Relaxed structures: Pb3SnTe4

In Pb3SnTe4, every Sn atom was replaced by Cd or Hg. Each began in the structure of Pb3SnTe4, and the atoms and the lattice relaxed within its symmetry.

Pb3SnTe4 (P4/mmm), relaxed in r2SCAN (VASP):
{"group": "P4/mmm", "cell": {"a": 4.595, "c": 12.995}, "sites": [["Pb", "1a", 0, 0, 0], ["Pb", "2h", 0.5, 0.5, 0.251], ["Sn", "1b", 0, 0, 0.5], ["Te", "1c", 0.5, 0.5, 0], ["Te", "1d", 0.5, 0.5, 0.5], ["Te", "2g", 0, 0, 0.2534]]}

Pb3SnTe4 (P4/mmm), relaxed in mBEEF (VASP):
{"group": "P4/mmm", "cell": {"a": 4.568, "c": 12.923}, "sites": [["Pb", "1a", 0, 0, 0], ["Pb", "2h", 0.5, 0.5, 0.2511], ["Sn", "1b", 0, 0, 0.5], ["Te", "1c", 0.5, 0.5, 0], ["Te", "1d", 0.5, 0.5, 0.5], ["Te", "2g", 0, 0, 0.2534]]}

Pb3SnTe4 (P4/mmm), relaxed in vdW-DF (SIESTA):
{"group": "P4/mmm", "cell": {"a": 4.742, "c": 13.413}, "sites": [["Pb", "1a", 0, 0, 0], ["Pb", "2h", 0.5, 0.5, 0.2508], ["Sn", "1b", 0, 0, 0.5], ["Te", "1c", 0.5, 0.5, 0], ["Te", "1d", 0.5, 0.5, 0.5], ["Te", "2g", 0, 0, 0.2526]]}

Pb3CdTe4 (P4/mmm), unstable to distortion according to a learned potential, relaxed in PBEsol (VASP):
{"group": "P4/mmm", "cell": {"a": 4.5, "c": 12.618}, "sites": [["Cd", "1b", 0, 0, 0.5], ["Pb", "1a", 0, 0, 0], ["Pb", "2h", 0.5, 0.5, 0.2537], ["Te", "1c", 0.5, 0.5, 0], ["Te", "1d", 0.5, 0.5, 0.5], ["Te", "2g", 0, 0, 0.2617]]}

Pb3CdTe4 (P4/mmm), unstable to distortion according to a learned potential, relaxed in mBEEF (VASP):
{"group": "P4/mmm", "cell": {"a": 4.548, "c": 12.725}, "sites": [["Cd", "1b", 0, 0, 0.5], ["Pb", "1a", 0, 0, 0], ["Pb", "2h", 0.5, 0.5, 0.2546], ["Te", "1c", 0.5, 0.5, 0], ["Te", "1d", 0.5, 0.5, 0.5], ["Te", "2g", 0, 0, 0.2616]]}

Pb3CdTe4 (P4/mmm), unstable to distortion according to a learned potential, relaxed in vdW-DF (SIESTA):
{"group": "P4/mmm", "cell": {"a": 4.712, "c": 13.217}, "sites": [["Cd", "1b", 0, 0, 0.5], ["Pb", "1a", 0, 0, 0], ["Pb", "2h", 0.5, 0.5, 0.2546], ["Te", "1c", 0.5, 0.5, 0], ["Te", "1d", 0.5, 0.5, 0.5], ["Te", "2g", 0, 0, 0.2611]]}

Pb3HgTe4 (P4/mmm), unstable to distortion according to a learned potential, relaxed in mBEEF (VASP):
{"group": "P4/mmm", "cell": {"a": 4.513, "c": 12.857}, "sites": [["Hg", "1b", 0, 0, 0.5], ["Pb", "1a", 0, 0, 0], ["Pb", "2h", 0.5, 0.5, 0.2532], ["Te", "1c", 0.5, 0.5, 0], ["Te", "1d", 0.5, 0.5, 0.5], ["Te", "2g", 0, 0, 0.2529]]}

Pb3HgTe4 (P4/mmm), unstable to distortion according to a learned potential, relaxed in vdW-DF (SIESTA):
{"group": "P4/mmm", "cell": {"a": 4.709, "c": 13.276}, "sites": [["Hg", "1b", 0, 0, 0.5], ["Pb", "1a", 0, 0, 0], ["Pb", "2h", 0.5, 0.5, 0.2528], ["Te", "1c", 0.5, 0.5, 0], ["Te", "1d", 0.5, 0.5, 0.5], ["Te", "2g", 0, 0, 0.257]]}
